Relaxed structures: B5P2AsBi2

Hydrostatic pressure was applied to B5P2AsBi2. The atoms and the lattice relaxed at each pressure.

B5P2AsBi2 (C2), relaxed in PBEsol+D3(BJ) (VASP):
{"group": "C2", "cell": {"a": 10.892, "b": 4.894, "c": 7.697, "beta": 134.73}, "sites": [["As", "2b", 0, 0.9454, 0.5], ["B", "2a", 0, 0.28, 0], ["B", "4c", 0.0664, 0.6866, 0.7636], ["B", "4c", 0.1927, 0.1743, 0.5643], ["Bi", "4c", 0.1983, 0.9508, 0.1062], ["P", "4c", 0.1087, 0.4506, 0.3109]]}

B5P2AsBi2 (C2), relaxed in LDA (CP2K):
{"group": "C2", "cell": {"a": 10.9, "b": 4.888, "c": 7.7, "beta": 134.84}, "sites": [["As", "2b", 0, 0.9446, 0.5], ["B", "2a", 0, 0.2739, 0], ["B", "4c", 0.0685, 0.6871, 0.7662], ["B", "4c", 0.1939, 0.1767, 0.5675], ["Bi", "4c", 0.1989, 0.9514, 0.1058], ["P", "4c", 0.1081, 0.4506, 0.31]]}

B5P2AsBi2 (C2), at 5 GPa, relaxed in r2SCAN (our DFT code):
{"group": "C2", "cell": {"a": 10.882, "b": 4.888, "c": 7.69, "beta": 134.74}, "sites": [["As", "2b", 0, 0.9448, 0.5], ["B", "2a", 0, 0.2769, 0], ["B", "4c", 0.0676, 0.6872, 0.7648], ["B", "4c", 0.1931, 0.1753, 0.5659], ["Bi", "4c", 0.1985, 0.9509, 0.1059], ["P", "4c", 0.1082, 0.4507, 0.3103]]}

B5P2AsBi2 (C2), at 5 GPa, relaxed in PBEsol (our DFT code):
{"group": "C2", "cell": {"a": 10.829, "b": 4.865, "c": 7.653, "beta": 134.73}, "sites": [["As", "2b", 0, 0.9456, 0.5], ["B", "2a", 0, 0.278, 0], ["B", "4c", 0.0674, 0.6872, 0.7647], ["B", "4c", 0.1926, 0.1747, 0.5651], ["Bi", "4c", 0.1984, 0.9508, 0.1063], ["P", "4c", 0.1085, 0.4505, 0.3107]]}

B5P2AsBi2 (C2), at 5 GPa, relaxed in PBEsol+D3(BJ) (VASP):
{"group": "C2", "cell": {"a": 10.764, "b": 4.836, "c": 7.606, "beta": 134.72}, "sites": [["As", "2b", 0, 0.9462, 0.5], ["B", "2a", 0, 0.2808, 0], ["B", "4c", 0.0664, 0.6868, 0.7635], ["B", "4c", 0.1922, 0.1737, 0.5635], ["Bi", "4c", 0.1983, 0.9506, 0.1066], ["P", "4c", 0.1089, 0.4504, 0.3112]]}

B5P2AsBi2 (C2), at 5 GPa, relaxed in LDA (CP2K):
{"group": "C2", "cell": {"a": 10.769, "b": 4.83, "c": 7.609, "beta": 134.84}, "sites": [["As", "2b", 0, 0.9454, 0.5], ["B", "2a", 0, 0.2744, 0], ["B", "4c", 0.0685, 0.6874, 0.7662], ["B", "4c", 0.1935, 0.1762, 0.5669], ["Bi", "4c", 0.1989, 0.9512, 0.1061], ["P", "4c", 0.1083, 0.4504, 0.3103]]}

B5P2AsBi2 (C2), at 10 GPa, relaxed in r2SCAN (our DFT code):
{"group": "C2", "cell": {"a": 10.763, "b": 4.835, "c": 7.607, "beta": 134.73}, "sites": [["As", "2b", 0, 0.9455, 0.5], ["B", "2a", 0, 0.2775, 0], ["B", "4c", 0.0675, 0.6874, 0.7647], ["B", "4c", 0.1927, 0.1748, 0.5653], ["Bi", "4c", 0.1986, 0.9507, 0.1062], ["P", "4c", 0.1083, 0.4505, 0.3105]]}

B5P2AsBi2 (C2), at 10 GPa, relaxed in PBEsol (our DFT code):
{"group": "C2", "cell": {"a": 10.713, "b": 4.813, "c": 7.571, "beta": 134.73}, "sites": [["As", "2b", 0, 0.9463, 0.5], ["B", "2a", 0, 0.2786, 0], ["B", "4c", 0.0674, 0.6875, 0.7647], ["B", "4c", 0.1922, 0.1742, 0.5645], ["Bi", "4c", 0.1985, 0.9505, 0.1066], ["P", "4c", 0.1086, 0.4504, 0.311]]}

B5P2AsBi2 (C2), at 10 GPa, relaxed in PBEsol+D3(BJ) (VASP):
{"group": "C2", "cell": {"a": 10.653, "b": 4.787, "c": 7.528, "beta": 134.72}, "sites": [["As", "2b", 0, 0.9469, 0.5], ["B", "2a", 0, 0.2814, 0], ["B", "4c", 0.0664, 0.687, 0.7635], ["B", "4c", 0.1918, 0.1732, 0.5629], ["Bi", "4c", 0.1983, 0.9504, 0.1069], ["P", "4c", 0.109, 0.4502, 0.3114]]}

B5P2AsBi2 (C2), at 10 GPa, relaxed in LDA (CP2K):
{"group": "C2", "cell": {"a": 10.657, "b": 4.779, "c": 7.529, "beta": 134.83}, "sites": [["As", "2b", 0, 0.9461, 0.5], ["B", "2a", 0, 0.2748, 0], ["B", "4c", 0.0685, 0.6876, 0.7662], ["B", "4c", 0.1931, 0.1757, 0.5664], ["Bi", "4c", 0.199, 0.951, 0.1064], ["P", "4c", 0.1084, 0.4502, 0.3105]]}

B5P2AsBi2 (C2), at 20 GPa, relaxed in r2SCAN (our DFT code):
{"group": "C2", "cell": {"a": 10.566, "b": 4.747, "c": 7.468, "beta": 134.72}, "sites": [["As", "2b", 0, 0.9466, 0.5], ["B", "2a", 0, 0.2785, 0], ["B", "4c", 0.0675, 0.6878, 0.7647], ["B", "4c", 0.192, 0.174, 0.5643], ["Bi", "4c", 0.1986, 0.9503, 0.1068], ["P", "4c", 0.1085, 0.4503, 0.3109]]}

B5P2AsBi2 (C2), at 20 GPa, relaxed in PBEsol (our DFT code):
{"group": "C2", "cell": {"a": 10.519, "b": 4.726, "c": 7.434, "beta": 134.73}, "sites": [["As", "2b", 0, 0.9474, 0.5], ["B", "2a", 0, 0.2796, 0], ["B", "4c", 0.0674, 0.6879, 0.7647], ["B", "4c", 0.1916, 0.1733, 0.5635], ["Bi", "4c", 0.1985, 0.9502, 0.1072], ["P", "4c", 0.1088, 0.4501, 0.3114]]}

B5P2AsBi2 (C2), at 20 GPa, relaxed in PBEsol+D3(BJ) (VASP):
{"group": "C2", "cell": {"a": 10.468, "b": 4.703, "c": 7.397, "beta": 134.72}, "sites": [["As", "2b", 0, 0.948, 0.5], ["B", "2a", 0, 0.2826, 0], ["B", "4c", 0.0664, 0.6873, 0.7635], ["B", "4c", 0.1912, 0.1723, 0.5619], ["Bi", "4c", 0.1984, 0.95, 0.1075], ["P", "4c", 0.1091, 0.45, 0.3118]]}

B5P2AsBi2 (C2), at 20 GPa, relaxed in LDA (CP2K):
{"group": "C2", "cell": {"a": 10.468, "b": 4.694, "c": 7.396, "beta": 134.83}, "sites": [["As", "2b", 0, 0.9471, 0.5], ["B", "2a", 0, 0.2757, 0], ["B", "4c", 0.0684, 0.688, 0.7662], ["B", "4c", 0.1925, 0.1749, 0.5656], ["Bi", "4c", 0.199, 0.9507, 0.1069], ["P", "4c", 0.1085, 0.45, 0.3109]]}
